Relaxed structures: Tl4InBr5

Films of Tl4InBr5 with (100) faces were cut to different thicknesses. Each has the bulk's composition, and bare surfaces. Indices refer to the conventional cell of the ordered crystal (I4/m). On the cubic axes of the simpler crystal in which In and Tl aren't told apart, (100) is of the type {310}. The in-plane lattice was held at the bulk's, and all atoms relaxed.

The (100) surface of Tl4InBr5 (I4/m), 5.2 Å film, relaxed in HSE06:
10
Lattice="10.6652 0 0 0 6.7534 0 0 0 17.1824" pbc="T T F"
Tl 0.693 3.377 6.42
Br 0.905 0 6.544
Tl 8.498 0 7.815
Br 8.555 3.377 7.964
Br 5.333 0 8.591
In 5.333 3.377 8.591
Br 2.11 3.377 9.219
Tl 2.168 0 9.367
Br 9.76 0 10.638
Tl 9.972 3.377 10.762

The (100) surface of Tl4InBr5 (I4/m), 5.2 Å film, relaxed in PBEsol:
10
Lattice="10.3479 0 0 0 6.5574 0 0 0 17.1824" pbc="T T F"
Tl 0.723 3.279 6.49
Br 0.951 0 6.624
Tl 8.248 0 7.747
Br 8.291 3.279 7.907
Br 5.174 0 8.591
In 5.174 3.279 8.591
Br 2.057 3.279 9.275
Tl 2.1 0 9.436
Br 9.397 0 10.558
Tl 9.625 3.279 10.693

The (100) surface of Tl4InBr5 (I4/m), 5.2 Å film, relaxed in r2SCAN:
10
Lattice="10.5479 0 0 0 6.68 0 0 0 17.1824" pbc="T T F"
Tl 0.745 3.34 6.456
Br 1.007 0 6.679
Tl 8.396 0 7.668
Br 8.475 3.34 7.918
Br 5.274 0 8.591
In 5.274 3.34 8.591
Br 2.073 3.34 9.264
Tl 2.152 0 9.515
Br 9.541 0 10.503
Tl 9.803 3.34 10.727

The (100) surface of Tl4InBr5 (I4/m), 10.3 Å film, relaxed in HSE06:
20
Lattice="10.6652 0 0 0 6.7534 0 0 0 22.3564" pbc="T T F"
Tl 0.909 3.377 6.449
Br 0.926 0 6.605
Br 8.62 3.377 7.497
Tl 8.596 0 7.611
Br 5.366 0 8.582
In 5.465 3.377 8.556
Br 2.17 3.377 9.345
Tl 2.242 0 9.467
Tl 9.708 3.377 10.667
Br 9.608 0 10.817
Br 6.39 3.377 11.54
Tl 6.29 0 11.69
Tl 3.091 3.377 12.889
Br 3.162 0 13.011
In 10.533 0 13.8
Br 10.632 3.377 13.774
Tl 7.402 3.377 14.746
Br 7.377 0 14.86
Br 4.406 3.377 15.751
Tl 4.424 0 15.907

The (100) surface of Tl4InBr5 (I4/m), 10.3 Å film, relaxed in PBEsol:
20
Lattice="10.3479 0 0 0 6.5574 0 0 0 22.3564" pbc="T T F"
Tl 0.904 3.279 6.592
Br 0.944 0 6.71
Br 8.343 3.279 7.604
Tl 8.345 0 7.719
Br 5.192 0 8.61
In 5.297 3.279 8.621
Br 2.122 3.279 9.446
Tl 2.166 0 9.557
Tl 9.423 3.279 10.693
Br 9.313 0 10.8
Br 6.208 3.279 11.556
Tl 6.099 0 11.663
Tl 3.008 3.279 12.799
Br 3.052 0 12.911
In 10.225 0 13.736
Br 10.329 3.279 13.747
Tl 7.177 3.279 14.638
Br 7.179 0 14.752
Br 4.23 3.279 15.646
Tl 4.27 0 15.764

The (100) surface of Tl4InBr5 (I4/m), 10.3 Å film, relaxed in r2SCAN:
20
Lattice="10.5479 0 0 0 6.68 0 0 0 22.3564" pbc="T T F"
Tl 0.952 3.34 6.481
Br 0.937 0 6.714
Br 8.577 3.34 7.564
Tl 8.533 0 7.783
In 5.386 3.34 8.452
Br 5.269 0 8.562
Br 2.166 3.34 9.37
Tl 2.218 0 9.574
Tl 9.634 3.34 10.699
Br 9.522 0 10.962
Br 6.3 3.34 11.395
Tl 6.188 0 11.657
Tl 3.056 3.34 12.783
Br 3.108 0 12.986
Br 0.005 3.34 13.795
In 10.436 0 13.904
Tl 7.289 3.34 14.573
Br 7.245 0 14.792
Br 4.337 3.34 15.642
Tl 4.322 0 15.875

The (100) surface of Tl4InBr5 (I4/m), 15.5 Å film, relaxed in HSE06:
30
Lattice="10.6652 0 0 0 6.7534 0 0 0 27.5303" pbc="T T F"
Br 0.932 0 6.5
Tl 0.952 3.377 6.492
Tl 8.577 0 7.444
Br 8.65 3.377 7.46
In 5.449 3.377 8.447
Br 5.358 0 8.523
Tl 2.203 0 9.424
Br 2.173 3.377 9.485
Br 9.551 0 10.546
Tl 9.618 3.377 10.582
Br 6.299 3.377 11.413
Tl 6.334 0 11.587
Tl 3.165 3.377 12.712
Br 3.148 0 12.75
In 0 0 13.765
Br 0 3.377 13.765
Br 7.517 0 14.78
Tl 7.501 3.377 14.818
Tl 4.332 0 15.943
Br 4.366 3.377 16.117
Tl 1.047 3.377 16.948
Br 1.115 0 16.984
Br 8.492 3.377 18.046
Tl 8.462 0 18.107
Br 5.307 0 19.008
In 5.216 3.377 19.083
Tl 2.088 0 20.086
Br 2.015 3.377 20.071
Br 9.733 0 21.031
Tl 9.713 3.377 21.038

The (100) surface of Tl4InBr5 (I4/m), 15.5 Å film, relaxed in PBEsol:
30
Lattice="10.3479 0 0 0 6.5574 0 0 0 27.5303" pbc="T T F"
Br 0.953 0 6.658
Tl 0.955 3.279 6.69
Tl 8.328 0 7.617
Br 8.368 3.279 7.618
Br 5.211 0 8.644
In 5.293 3.279 8.604
Tl 2.144 0 9.549
Br 2.133 3.279 9.617
Br 9.291 0 10.643
Tl 9.358 3.279 10.669
Br 6.151 3.279 11.533
Tl 6.159 0 11.667
Br 3.06 0 12.768
Tl 3.092 3.279 12.77
In 0 0 13.765
Br 0 3.279 13.765
Br 7.288 0 14.762
Tl 7.255 3.279 14.76
Tl 4.189 0 15.863
Br 4.197 3.279 15.997
Br 1.057 0 16.887
Tl 0.99 3.279 16.861
Br 8.215 3.279 17.913
Tl 8.204 0 17.981
Br 5.137 0 18.886
In 5.054 3.279 18.926
Tl 2.02 0 19.913
Br 1.98 3.279 19.912
Tl 9.393 3.279 20.84
Br 9.395 0 20.872

The (100) surface of Tl4InBr5 (I4/m), 15.5 Å film, relaxed in r2SCAN:
30
Lattice="10.5479 0 0 0 6.68 0 0 0 27.5303" pbc="T T F"
Br 0.943 0 6.57
Tl 1.006 3.34 6.587
Tl 8.46 0 7.471
Br 8.581 3.34 7.524
In 5.36 3.34 8.444
Br 5.289 0 8.583
Tl 2.16 0 9.495
Br 2.164 3.34 9.594
Br 9.433 0 10.555
Tl 9.512 3.34 10.615
Br 6.209 3.34 11.365
Tl 6.267 0 11.617
Br 3.109 0 12.756
Tl 3.153 3.34 12.762
In 0 0 13.765
Br 0 3.34 13.765
Br 7.439 0 14.774
Tl 7.395 3.34 14.768
Tl 4.281 0 15.914
Br 4.339 3.34 16.166
Tl 1.036 3.34 16.915
Br 1.115 0 16.976
Br 8.384 3.34 17.937
Tl 8.388 0 18.035
Br 5.259 0 18.947
In 5.188 3.34 19.086
Br 1.967 3.34 20.007
Tl 2.088 0 20.059
Tl 9.542 3.34 20.944
Br 9.605 0 20.96

The (100) surface of Tl4InBr5 (I4/m), 20.7 Å film, relaxed in HSE06:
40
Lattice="10.6652 0 0 0 6.7534 0 0 0 32.7043" pbc="T T F"
Br 0.981 0 6.423
Tl 1.004 3.377 6.373
Tl 8.602 0 7.321
Br 8.695 3.377 7.361
In 5.476 3.377 8.359
Br 5.404 0 8.524
Tl 2.213 0 9.344
Br 2.194 3.377 9.34
Br 9.55 0 10.426
Tl 9.656 3.377 10.481
Br 6.338 3.377 11.287
Tl 6.392 0 11.528
Tl 3.197 3.377 12.641
Br 3.164 0 12.725
In 0.036 0 13.686
Br 0.045 3.377 13.689
Tl 7.492 3.377 14.745
Br 7.522 0 14.893
Tl 4.283 0 15.831
Br 4.31 3.377 15.838
Br 1.022 0 16.867
Tl 1.049 3.377 16.874
Br 8.476 3.377 17.811
Tl 8.506 0 17.959
Br 5.287 0 19.016
In 5.297 3.377 19.018
Br 2.168 3.377 19.98
Tl 2.136 0 20.063
Tl 9.606 3.377 21.176
Br 9.66 0 21.417
Tl 6.341 0 22.223
Br 6.448 3.377 22.279
Br 3.139 0 23.364
Tl 3.12 3.377 23.36
Br 10.594 3.377 24.18
In 10.522 0 24.345
Br 7.303 0 25.343
Tl 7.396 3.377 25.383
Tl 4.329 0 26.332
Br 4.351 3.377 26.281

The (100) surface of Tl4InBr5 (I4/m), 20.7 Å film, relaxed in PBEsol:
40
Lattice="10.3479 0 0 0 6.5574 0 0 0 32.7043" pbc="T T F"
Br 1.189 0 6.608
Tl 1.182 3.279 6.597
Tl 8.558 0 7.559
Br 8.604 3.279 7.578
In 5.515 3.279 8.554
Br 5.454 0 8.675
Tl 2.357 0 9.495
Br 2.328 3.279 9.505
Br 9.472 0 10.589
Tl 9.568 3.279 10.63
Br 6.326 3.279 11.464
Tl 6.358 0 11.675
Tl 3.216 3.279 12.716
Br 3.189 0 12.758
In 0.105 0 13.739
Br 0.114 3.279 13.766
Tl 7.294 3.279 14.745
Br 7.349 0 14.901
Tl 4.171 0 15.823
Br 4.179 3.279 15.841
Br 0.995 0 16.863
Tl 1.003 3.279 16.881
Br 8.173 3.279 17.804
Tl 8.228 0 17.959
Br 5.06 0 18.939
In 5.069 3.279 18.966
Br 1.985 3.279 19.946
Tl 1.958 0 19.988
Tl 9.164 3.279 21.029
Br 9.196 0 21.241
Tl 5.954 0 22.074
Br 6.05 3.279 22.115
Br 2.846 0 23.199
Tl 2.817 3.279 23.209
Br 10.068 3.279 24.03
In 10.007 0 24.15
Br 6.918 0 25.126
Tl 6.964 3.279 25.145
Tl 3.992 0 26.107
Br 3.985 3.279 26.096

The (100) surface of Tl4InBr5 (I4/m), 20.7 Å film, relaxed in r2SCAN:
40
Lattice="10.5479 0 0 0 6.68 0 0 0 32.7043" pbc="T T F"
Br 0.993 0 6.513
Tl 1.05 3.34 6.458
Tl 8.483 0 7.342
Br 8.643 3.34 7.458
In 5.401 3.34 8.353
Br 5.35 0 8.637
Tl 2.175 0 9.433
Br 2.192 3.34 9.428
Br 9.421 0 10.397
Tl 9.567 3.34 10.533
Br 6.253 3.34 11.23
Tl 6.346 0 11.606
Br 3.128 0 12.744
Tl 3.183 3.34 12.66
In 0.025 0 13.708
Br 0.065 3.34 13.735
Tl 7.394 3.34 14.688
Br 7.457 0 14.98
Tl 4.234 0 15.833
Br 4.28 3.34 15.882
Br 0.994 0 16.822
Tl 1.04 3.34 16.871
Br 8.365 3.34 17.724
Tl 8.428 0 18.017
Br 5.209 0 18.969
In 5.249 3.34 18.997
Tl 2.091 0 20.044
Br 2.146 3.34 19.961
Tl 9.476 3.34 21.099
Br 9.569 0 21.474
Tl 6.255 0 22.171
Br 6.401 3.34 22.307
Br 3.082 0 23.276
Tl 3.099 3.34 23.271
Br 10.472 3.34 24.067
In 10.421 0 24.352
Br 7.179 0 25.246
Tl 7.339 3.34 25.362
Tl 4.224 0 26.246
Br 4.281 3.34 26.191
